Monoclinic Ti2NbSiGe5 from first principles

Ti2NbSiGe5 was derived from Ti2TaGe6 (C222) by replacing 16.7% of the Ge by Si in an ordered pattern, then replacing Ta by Nb.

How was it computed?
The geometry is from r2SCAN (our DFT code, 500 eV cutoff) under symmetry constraints. Values from the hybrid HSE06 (our DFT code), PBEsol (our DFT code) and the machine-learned potential PET-OMAD-S follow a separate relaxation.

Computing times, on virtual CPUs of a shared AMD EPYC server
Method | k-points | One run
r2SCAN (our DFT code) | 8×8×5 | 2.4 min on 1 CPU
r2SCAN (VASP) | 8×8×5 | not given
PBEsol (our DFT code) | 8×8×5 | 96 s on 1 CPU
SCAN+rVV10 (VASP) | 8×8×5 | not given
r2SCAN+SOC (our DFT code) | 8×8×5 | 3.3 min on 2 CPUs
HSE06 (our DFT code) | 8×8×5 | 84 s on 8 CPUs
PET-OMAD-S | n/a | under 1 s on 1 CPU
One run is the wall time to compute the 9-atom cell from scratch, at fixed geometry with those k-points, plus any analysis of its bands, orbitals and charges, which differs between methods.

HSE06 tends to make a metal's bands too wide and its moments too large, so a GGA is often nearer to measurement. The density of states is a broadened average over interpolated bands, and can be 20% or more from the value at the Fermi level itself.

What does the calculation predict?
Property | Method and value
Formation energy (eV/atom) | r2SCAN gives −0.396, HSE06 gives −0.450, PBEsol gives −0.524, PET-OMAD-S gives −0.517
Volume per atom (Å³) | r2SCAN gives 15.60, HSE06 gives 15.43, PBEsol gives 15.32, PET-OMAD-S gives 15.34
Bulk modulus (GPa) | PET-OMAD-S gives 131
Density of states at E_F (states/eV per atom) | r2SCAN gives 0.31, HSE06 gives 0.26, PBEsol gives 0.33

It has no band gap in r2SCAN. It has none in HSE06 either.

What is known of its stability?
At 0 K, PET-OMAD-S finds no imaginary vibration in a supercell of 72 atoms.

Where are the atoms?
data_Ti2NbSiGe5
_symmetry_space_group_name_H-M 'C2'
_symmetry_Int_Tables_number 5
_cell_length_a 4.904
_cell_length_b 8.474
_cell_length_c 6.758
_cell_angle_alpha 90
_cell_angle_beta 90.05
_cell_angle_gamma 90
loop_
_atom_site_label
_atom_site_fract_x
_atom_site_fract_y
_atom_site_fract_z
Ti1 0.2477 0.2504 0.6696
Si1 0 0.3353 0
Ge1 0 0.667 0
Ge2 0.24 0.4151 0.3314
Ge3 0.2556 0.0828 0.3367
Nb1 0 0.0011 0